Relaxed structures: Li3TaO4

In Li3TaO4, one O atom in 16 (site 4 of 4) was replaced by P, S or Se. All runs used one cell of 32 atoms, in which the atoms and the lattice relaxed.

Li3TaO4 (C2/c), relaxed in PBEsol (VASP):
{"group": "C2/c", "cell": {"a": 8.468, "b": 8.48, "c": 9.278, "beta": 117.02}, "sites": [["Li", "8f", 0.0422, 0.1032, 0.6251], ["Li", "8f", 0.1819, 0.3761, 0.8648], ["Li", "8f", 0.1865, 0.1187, 0.3849], ["O", "8f", 0.0583, 0.39, 0.6132], ["O", "8f", 0.0605, 0.1365, 0.1185], ["O", "8f", 0.1663, 0.3765, 0.3631], ["O", "8f", 0.1951, 0.1251, 0.8684], ["Ta", "8f", 0.0789, 0.3589, 0.1248]]}

P substituting for O (site 4 of 4) in Li3TaO4 (C2/c), 1 in 16, spin-polarized, relaxed in PBEsol (VASP):
32
Lattice="4.4353 -4.3124 -0.0147 4.4953 4.373 0.0883 -4.3576 0.0692 8.2309" pbc="T T T"
O 4.317 -3.076 1.034
Li 0.325 -0.681 0.969
O 4.545 0.968 1.014
Ta 4.569 -1.209 1.077
O 2.393 -1.011 1.138
O 6.448 -0.997 1.234
Li 6.739 1.059 1.165
Li 2.523 1.331 1.315
O 4.219 -1.059 3.028
O 0.219 -1.011 2.99
O 2.202 -3.09 3.133
Ta 2.108 -1.188 3.118
Li 4.55 1.103 3.052
Li 2.709 3.539 3.072
O 2.259 0.975 3.169
Li 0.015 1.093 3.217
Li 1.766 -3.705 4.889
O 2.417 3.164 5.027
Li 4.361 -1.053 5.08
O 2.257 -0.856 5.051
O 4.322 1.037 5.145
Ta 2.436 1.287 5.098
Li 0.099 -0.994 5.301
O 0.376 1.194 5.296
O 2.274 1.18 7.149
P -2.28 1.255 7.117
Li -0.17 -3.423 7.151
Li -2.038 -1.177 7.272
Ta 0.079 1.339 7.286
O 0.009 -0.779 7.356
O 0.108 3.235 7.369
Li 2.516 -0.745 7.474

S substituting for O (site 4 of 4) in Li3TaO4 (C2/c), 1 in 16, relaxed in PBEsol (VASP):
32
Lattice="4.3479 -4.32 0.0106 4.3718 4.3438 0.0344 -4.2819 0.0112 8.3072" pbc="T T T"
O 4.461 0.957 0.983
O 4.297 -3.097 1.06
Ta 4.531 -1.221 1.077
Li 6.592 1.041 1.134
Li 4.248 3.507 1.088
O 2.387 -1.057 1.176
O 6.418 -1.039 1.205
Li 2.312 1.124 1.252
O 0.186 -1.046 3.041
O 4.207 -1.046 3.043
Li 4.421 1.083 3.045
Ta 2.078 -1.199 3.13
Li 2.512 3.47 3.102
O 2.192 -3.099 3.178
O 2.206 0.962 3.183
Li -0.011 1.055 3.202
Li 1.844 -3.605 5.001
O 2.259 3.14 5.047
Li 4.381 -1.058 5.11
O 2.238 -0.866 5.072
Ta 2.364 1.262 5.117
O 4.246 1.075 5.201
Li 0.088 -1.068 5.336
O 0.3 1.108 5.335
Li 2.294 -0.916 7.211
S -2.223 1.121 7.203
O 2.181 1.12 7.177
Li -0.152 -3.497 7.305
Ta 0.069 1.254 7.326
O 0.086 -0.875 7.429
O 0.074 3.14 7.404
Li -2.079 -1.168 7.464

Se substituting for O (site 4 of 4) in Li3TaO4 (C2/c), 1 in 16, relaxed in PBEsol (VASP):
32
Lattice="4.4506 -4.3566 0.0184 4.4815 4.3873 0.0726 -4.3411 0.0373 8.2459" pbc="T T T"
Li 0.322 -0.684 0.981
O 4.549 0.956 1.024
O 4.333 -3.109 1.062
Ta 4.584 -1.238 1.098
O 2.417 -1.076 1.173
Li 6.753 1.01 1.194
O 6.459 -1.048 1.254
Li 2.507 1.312 1.305
O 0.234 -1.021 3.001
Ta 2.123 -1.22 3.137
O 4.234 -1.076 3.06
Li 4.546 1.075 3.055
Li 2.708 3.523 3.055
O 2.213 -3.122 3.172
O 2.274 0.97 3.162
Li 0.007 1.086 3.212
Li 1.764 -3.762 4.903
O 2.413 3.161 4.999
Li 4.348 -1.102 5.117
O 2.263 -0.842 5.059
Ta 2.431 1.287 5.077
O 4.311 1.024 5.189
Li 0.108 -1.03 5.322
O 0.378 1.176 5.317
Se -2.277 1.151 7.124
O 2.244 1.161 7.168
Li 2.377 -0.853 7.302
Li 4.284 0.855 7.292
Ta 0.141 1.312 7.317
Li -1.97 -1.21 7.386
O 0.101 -0.832 7.395
O 0.086 3.191 7.401
